Crystal record: Na3Ag2CoO4 (Pmn21)

The starting structure is that of Na5MnO4 (Pmn21), with Mn replaced by Co, and the Na on one of its sites replaced by Ag.

Method
VASP relaxed the atoms and the lattice in PBE+U, with PBE PAW potentials (O, Na_pv, Co, Ag), a 520 eV cutoff, Gaussian smearing of 0.05 eV, U = 3.32 eV on Co d and 3×4×4 k-points along the computed cell's own vectors. r2SCAN was run once at that geometry, with no U, from the same starting spins. The spins are collinear and spin–orbit coupling is left out, so no moment has an orbital part. An atom's moment is the part within a sphere round it, so the atoms' moments needn't add up to the cell's. In a test, such moments on V to Ni lay typically 0.2 to 0.4 μB from measured ordered moments. In a test, a search of spin orders like the one below ended with antiparallel spins for three in four known antiferromagnets, and with parallel ones for seven in eight ferromagnets.

Computing times, on virtual CPUs of a shared server
Method | k-points | Work | Runs | Total CPU time
PBE+U (VASP) | 3×4×4 | 1 cell of 20 atoms, relaxed | 13 | 3.3 h
r2SCAN (VASP) | 3×4×4 | 1 cell of 20 atoms, fixed geometry | 1 | 37 min
A total includes any relaxation, mostly from another method's geometry, and further runs for band edges, spin states, other properties or references, whose cells and meshes can differ.

The PBE+U formation energy is against the pure elements, each relaxed by the same method but with no U on Co. It includes the fitted corrections of Wang et al. (2021) that the Materials Project uses: −0.687 eV for each O and −1.638 eV for each Co. In a test on known compounds, such values lay typically 0.05 eV per atom from measured enthalpies, and over 0.18 in one case of ten. It doesn't show whether the crystal is stable against other compounds.

Results
Net spin moment of the 20-atom cell: PBE+U gives 0.00 μB, r2SCAN gives 0.00 μB
Formation energy: PBE+U gives −1.101 eV/atom
Volume: PBE+U gives 14.24 Å³ per atom

In PBE+U the state given has antiparallel spins that cancel, and a gap at the computed k-points. Its spins started with sizes of 4 μB on Co. The crystal was first relaxed from a start with parallel spins, and one other pattern of signs was then tried at that geometry. That lay 4 meV per atom of Co below the first state, so it was relaxed in its turn and is the one given. The first had parallel spins, with a net moment of 8.00 μB for this cell. So small a difference leaves the true order open. The same was done from low starting moments on Co, which ended 29 meV per atom higher, with up to 1.9 μB on Co. The relaxation kept the symmetry of the atoms and their starting spins. Any distortions of under 0.02 Å were then averaged out.

Structure
The crystal is orthorhombic (Pmn21). Its 20-atom cell in extended XYZ format, in Å:
20
Lattice="7.8768 0 0 0 5.9219 0 0 0 6.1075" pbc="T T T"
O 3.938 4.991 3.522
O 0 0.931 0.468
O 3.938 1.618 1.292
O 0 4.304 4.346
O 5.652 1.527 3.673
O 6.163 4.395 0.619
O 1.714 4.395 0.619
O 2.225 1.527 3.673
Na 3.938 4.073 1.414
Na 0 1.849 4.468
Na 5.519 3.618 4.61
Na 1.58 2.304 1.556
Na 2.358 3.618 4.61
Na 6.297 2.304 1.556
Co 3.938 0.881 3.023
Co 0 5.041 6.077
Ag 1.385 5.447 2.643
Ag 6.492 5.447 2.643
Ag 5.323 0.475 5.696
Ag 2.553 0.475 5.696

Spin moments in μB, in the same order of atoms:
PBE+U: 0.20 −0.20 0.19 −0.19 0.16 −0.16 −0.16 0.16 0.00 0.00 0.00 0.00 0.00 0.00 2.96 −2.96 −0.01 −0.01 0.01 0.01
r2SCAN: 0.23 −0.23 0.22 −0.22 0.18 −0.18 −0.18 0.18 0.00 0.00 0.00 0.00 0.00 0.00 2.90 −2.90 −0.01 −0.01 0.01 0.01